Relaxed structures: In7P5Sb2

In In7P5Sb2, every In atom was replaced by Al or Ga. Each began in the structure of In7P5Sb2, and the atoms and the lattice relaxed within its symmetry.

In7P5Sb2 (R3m), relaxed in PBEsol:
{"group": "R3m", "cell": {"a": 4.279, "c": 73.789}, "sites": [["In", "3a", 0, 0, 0.1429], ["In", "3a", 0, 0, 0.2869], ["In", "3a", 0, 0, 0.4309], ["In", "3a", 0, 0, 0.575], ["In", "3a", 0, 0, 0.7104], ["In", "3a", 0, 0, 0.8545], ["In", "3a", 0, 0, 0.9988], ["P", "3a", 0, 0, 0.1082], ["P", "3a", 0, 0, 0.2523], ["P", "3a", 0, 0, 0.6761], ["P", "3a", 0, 0, 0.8201], ["P", "3a", 0, 0, 0.9642], ["Sb", "3a", 0, 0, 0.3928], ["Sb", "3a", 0, 0, 0.5369]]}

In7P5Sb2 (R3m), relaxed in r2SCAN+D4:
{"group": "R3m", "cell": {"a": 4.287, "c": 73.882}, "sites": [["In", "3a", 0, 0, 0.0012], ["In", "3a", 0, 0, 0.1455], ["In", "3a", 0, 0, 0.2895], ["In", "3a", 0, 0, 0.4251], ["In", "3a", 0, 0, 0.5691], ["In", "3a", 0, 0, 0.7131], ["In", "3a", 0, 0, 0.8571], ["P", "3a", 0, 0, 0.0358], ["P", "3a", 0, 0, 0.1798], ["P", "3a", 0, 0, 0.3239], ["P", "3a", 0, 0, 0.7477], ["P", "3a", 0, 0, 0.8918], ["Sb", "3a", 0, 0, 0.4632], ["Sb", "3a", 0, 0, 0.6072]]}

Al7P5Sb2 (R3m), relaxed in PBEsol:
{"group": "R3m", "cell": {"a": 3.998, "c": 68.903}, "sites": [["Al", "3a", 0, 0, 0.0013], ["Al", "3a", 0, 0, 0.1457], ["Al", "3a", 0, 0, 0.2899], ["Al", "3a", 0, 0, 0.4247], ["Al", "3a", 0, 0, 0.5688], ["Al", "3a", 0, 0, 0.713], ["Al", "3a", 0, 0, 0.8572], ["P", "3a", 0, 0, 0.0358], ["P", "3a", 0, 0, 0.18], ["P", "3a", 0, 0, 0.3242], ["P", "3a", 0, 0, 0.7475], ["P", "3a", 0, 0, 0.8916], ["Sb", "3a", 0, 0, 0.463], ["Sb", "3a", 0, 0, 0.6072]]}

Al7P5Sb2 (R3m), relaxed in r2SCAN+D4:
{"group": "R3m", "cell": {"a": 3.994, "c": 68.842}, "sites": [["Al", "3a", 0, 0, 0.0013], ["Al", "3a", 0, 0, 0.1457], ["Al", "3a", 0, 0, 0.2898], ["Al", "3a", 0, 0, 0.4247], ["Al", "3a", 0, 0, 0.5689], ["Al", "3a", 0, 0, 0.7131], ["Al", "3a", 0, 0, 0.8572], ["P", "3a", 0, 0, 0.0358], ["P", "3a", 0, 0, 0.18], ["P", "3a", 0, 0, 0.3241], ["P", "3a", 0, 0, 0.7475], ["P", "3a", 0, 0, 0.8916], ["Sb", "3a", 0, 0, 0.4631], ["Sb", "3a", 0, 0, 0.6072]]}

Ga7P5Sb2 (R3m), relaxed in r2SCAN+D4:
{"group": "R3m", "cell": {"a": 3.973, "c": 68.406}, "sites": [["Ga", "3a", 0, 0, 0.1429], ["Ga", "3a", 0, 0, 0.2869], ["Ga", "3a", 0, 0, 0.431], ["Ga", "3a", 0, 0, 0.575], ["Ga", "3a", 0, 0, 0.7103], ["Ga", "3a", 0, 0, 0.8544], ["Ga", "3a", 0, 0, 0.9988], ["P", "3a", 0, 0, 0.1084], ["P", "3a", 0, 0, 0.2524], ["P", "3a", 0, 0, 0.6762], ["P", "3a", 0, 0, 0.8202], ["P", "3a", 0, 0, 0.9643], ["Sb", "3a", 0, 0, 0.3925], ["Sb", "3a", 0, 0, 0.5366]]}

Ga7P5Sb2 (R3m), held on the lattice of In7P5Sb2, relaxed in r2SCAN:
{"group": "R3m", "cell": {"a": 4.302, "c": 74.144}, "sites": [["Ga", "3a", 0, 0, 0.0014], ["Ga", "3a", 0, 0, 0.1454], ["Ga", "3a", 0, 0, 0.2897], ["Ga", "3a", 0, 0, 0.4249], ["Ga", "3a", 0, 0, 0.5689], ["Ga", "3a", 0, 0, 0.7131], ["Ga", "3a", 0, 0, 0.8571], ["P", "3a", 0, 0, 0.0354], ["P", "3a", 0, 0, 0.1793], ["P", "3a", 0, 0, 0.3236], ["P", "3a", 0, 0, 0.7472], ["P", "3a", 0, 0, 0.8913], ["Sb", "3a", 0, 0, 0.4643], ["Sb", "3a", 0, 0, 0.6084]]}

Ga7P5Sb2 (R3m), held on the lattice of In7P5Sb2, relaxed in PBEsol:
{"group": "R3m", "cell": {"a": 4.279, "c": 73.789}, "sites": [["Ga", "3a", 0, 0, 0.1429], ["Ga", "3a", 0, 0, 0.2871], ["Ga", "3a", 0, 0, 0.4313], ["Ga", "3a", 0, 0, 0.5754], ["Ga", "3a", 0, 0, 0.71], ["Ga", "3a", 0, 0, 0.8543], ["Ga", "3a", 0, 0, 0.9985], ["P", "3a", 0, 0, 0.1087], ["P", "3a", 0, 0, 0.2529], ["P", "3a", 0, 0, 0.6763], ["P", "3a", 0, 0, 0.8205], ["P", "3a", 0, 0, 0.9645], ["Sb", "3a", 0, 0, 0.3917], ["Sb", "3a", 0, 0, 0.5359]]}

Ga7P5Sb2 (R3m), held on the lattice of In7P5Sb2, relaxed in r2SCAN+D4:
{"group": "R3m", "cell": {"a": 4.287, "c": 73.879}, "sites": [["Ga", "3a", 0, 0, 0.1429], ["Ga", "3a", 0, 0, 0.2869], ["Ga", "3a", 0, 0, 0.431], ["Ga", "3a", 0, 0, 0.5751], ["Ga", "3a", 0, 0, 0.7103], ["Ga", "3a", 0, 0, 0.8546], ["Ga", "3a", 0, 0, 0.9986], ["P", "3a", 0, 0, 0.1087], ["P", "3a", 0, 0, 0.2528], ["P", "3a", 0, 0, 0.6764], ["P", "3a", 0, 0, 0.8207], ["P", "3a", 0, 0, 0.9646], ["Sb", "3a", 0, 0, 0.3917], ["Sb", "3a", 0, 0, 0.5358]]}
